Magnetic moments of Ca2FeP2O8 (C2/m)

The starting structure is that of Ba2CuP2O8 (C2/m), with Cu replaced by Fe, and Ba replaced by Ca.

Method
VASP relaxed the atoms and the lattice in PBE+U, with PBE PAW potentials (O, P, Ca_pv, Fe_pv), a 520 eV cutoff, Gaussian smearing of 0.05 eV, U = 5.3 eV on Fe d and 4×3×3 k-points along the computed cell's own vectors. r2SCAN was run once at that geometry, with no U, from the same starting spins. The spins are collinear and spin–orbit coupling is left out, so no moment has an orbital part. An atom's moment is the part within a sphere round it, so the atoms' moments needn't add up to the cell's. In a test, such moments on V to Ni lay typically 0.2 to 0.4 μB from measured ordered moments. In a test, a search of spin orders like the one below ended with antiparallel spins for three in four known antiferromagnets, and with parallel ones for seven in eight ferromagnets.

Computing times, on virtual CPUs of a shared Intel Xeon server
Method | k-points | Work | Runs | Total CPU time
PBE+U (VASP) | 4×3×3 | 1 cell of 26 atoms, relaxed | 8 | 8.6 h
r2SCAN (VASP) | 4×3×3 | 1 cell of 26 atoms, fixed geometry | 1 | 87 min
A total includes any relaxation, mostly from another method's geometry, and further runs for band edges, spin states, other properties or references, whose cells and meshes can differ.

A machine-learned potential finds that the relaxed structure, once disturbed, distorts and gains about 17 meV per atom or more. The PBE+U formation energy is against the pure elements, each relaxed by the same method but with no U on Fe. It includes the fitted corrections of Wang et al. (2021) that the Materials Project uses: −0.687 eV for each O and −2.256 eV for each Fe. In a test on known compounds, such values lay typically 0.05 eV per atom from measured enthalpies, and over 0.18 in one case of ten. It doesn't show whether the crystal is stable against other compounds.

Results
Property | Method and value
Net spin moment of the 26-atom cell | PBE+U gives 0.00 μB, r2SCAN gives 0.00 μB
Formation energy | PBE+U gives −2.966 eV/atom
Volume | PBE+U gives 13.55 Å³ per atom

In PBE+U the state given has antiparallel spins that cancel, and a gap at the computed k-points. Its spins started with sizes of 5 μB on Fe. The cell was doubled to hold this order. The crystal was first relaxed from a start with parallel spins, and two other patterns of signs were then tried at that geometry. The lower lay 4 meV per atom of Fe below the first state, so it was relaxed in its turn and is the one given. The first had parallel spins, with a net moment of 8.00 μB for this cell. So small a difference leaves the true order open. The relaxation kept the symmetry of the atoms and their starting spins. Any distortions of under 0.02 Å were then averaged out.

Structure
The crystal is monoclinic (C2/m). Its 26-atom cell in fractional coordinates:
a, b, c = 6.2, 7.501, 8.201 Å; α, β, γ = 104.67°, 92.52°, 72.84°
O 0.1923 0.5252 0.0929
O 0.5484 0.7341 0.1664
O 0.8077 0.4748 0.9071
O 0.4516 0.2659 0.8336
O 0.9857 0.5898 0.6979
O 0.3391 0.5534 0.3928
O 0.6609 0.4466 0.6072
O 0.0143 0.4102 0.3021
O 0.6923 0.0252 0.5929
O 0.0484 0.2341 0.6664
O 0.3077 0.9748 0.4071
O 0.9516 0.7659 0.3336
O 0.4857 0.0898 0.1979
O 0.8391 0.0534 0.8928
O 0.1609 0.9466 0.1072
O 0.5143 0.9102 0.8021
P 0.8706 0.4398 0.7154
P 0.1294 0.5602 0.2846
P 0.3706 0.9398 0.2154
P 0.6294 0.0602 0.7846
Ca 0.1377 0.1943 0.9717
Ca 0.8623 0.8057 0.0283
Ca 0.6377 0.6943 0.4717
Ca 0.3623 0.3057 0.5283
Fe 0.5 0.5 0
Fe 0 0 0.5

Spin moments in μB, in the same order of atoms:
PBE+U: 0.03 0.02 0.03 0.02 0.00 0.00 0.00 0.00 −0.03 −0.02 −0.03 −0.02 0.00 0.00 0.00 0.00 0.00 0.00 0.00 0.00 0.00 0.00 0.00 0.00 3.75 −3.75
r2SCAN: 0.05 0.04 0.05 0.04 0.00 0.00 0.00 0.00 −0.05 −0.04 −0.05 −0.04 0.00 0.00 0.00 0.00 0.00 0.00 0.00 0.00 0.00 0.00 0.00 0.00 3.67 −3.67